Relaxed structures: Cs2NaLiTe2

In Cs2NaLiTe2, a fraction x of the Te atoms was replaced by Se. Every composition used one cell of 12 atoms with 4 of these sites, and the atoms and the lattice relaxed.

Cs2NaLiTe2 (P-4m2), relaxed in PBEsol+D3(BJ) (GPAW):
{"group": "P-4m2", "cell": {"a": 5.02, "c": 8.165}, "sites": [["Cs", "2g", 0, 0.5, 0.6546], ["Li", "1b", 0.5, 0.5, 0], ["Na", "1a", 0, 0, 0], ["Te", "2g", 0, 0.5, 0.1935]]}

Cs2NaLiTe2 (P-4m2), relaxed in TM (VASP):
{"group": "P-4m2", "cell": {"a": 5.172, "c": 8.297}, "sites": [["Cs", "2g", 0, 0.5, 0.6599], ["Li", "1b", 0.5, 0.5, 0], ["Na", "1a", 0, 0, 0], ["Te", "2g", 0, 0.5, 0.1876]]}

Cs2NaLiTeSe (I212121), relaxed in PBEsol+D3(BJ) (GPAW):
{"group": "I2_12_12_1", "cell": {"a": 6.882, "b": 6.917, "c": 15.899}, "sites": [["Cs", "4c", 0, 0.25, 0.1726], ["Cs", "4c", 0, 0.25, 0.6756], ["Li", "4b", 0.25, 0.0158, 0], ["Na", "4b", 0.25, 0.4821, 0], ["Se", "4c", 0, 0.25, 0.9059], ["Te", "4c", 0, 0.25, 0.4047]]}

Cs2NaLiSe2 (P-4m2), relaxed in r2SCAN (our DFT code):
{"group": "P-4m2", "cell": {"a": 4.868, "c": 8.019}, "sites": [["Cs", "2g", 0, 0.5, 0.655], ["Li", "1b", 0.5, 0.5, 0], ["Na", "1a", 0, 0, 0], ["Se", "2g", 0, 0.5, 0.1824]]}

Cs2NaLiSe2 (P-4m2), relaxed in PBEsol+D3(BJ) (GPAW):
{"group": "P-4m2", "cell": {"a": 4.702, "c": 7.778}, "sites": [["Cs", "2g", 0, 0.5, 0.6498], ["Li", "1b", 0.5, 0.5, 0], ["Na", "1a", 0, 0, 0], ["Se", "2g", 0, 0.5, 0.1884]]}

Cs2NaLiSe2 (P-4m2), relaxed in TM (VASP):
{"group": "P-4m2", "cell": {"a": 4.822, "c": 7.884}, "sites": [["Cs", "2g", 0, 0.5, 0.6534], ["Li", "1b", 0.5, 0.5, 0], ["Na", "1a", 0, 0, 0], ["Se", "2g", 0, 0.5, 0.1826]]}
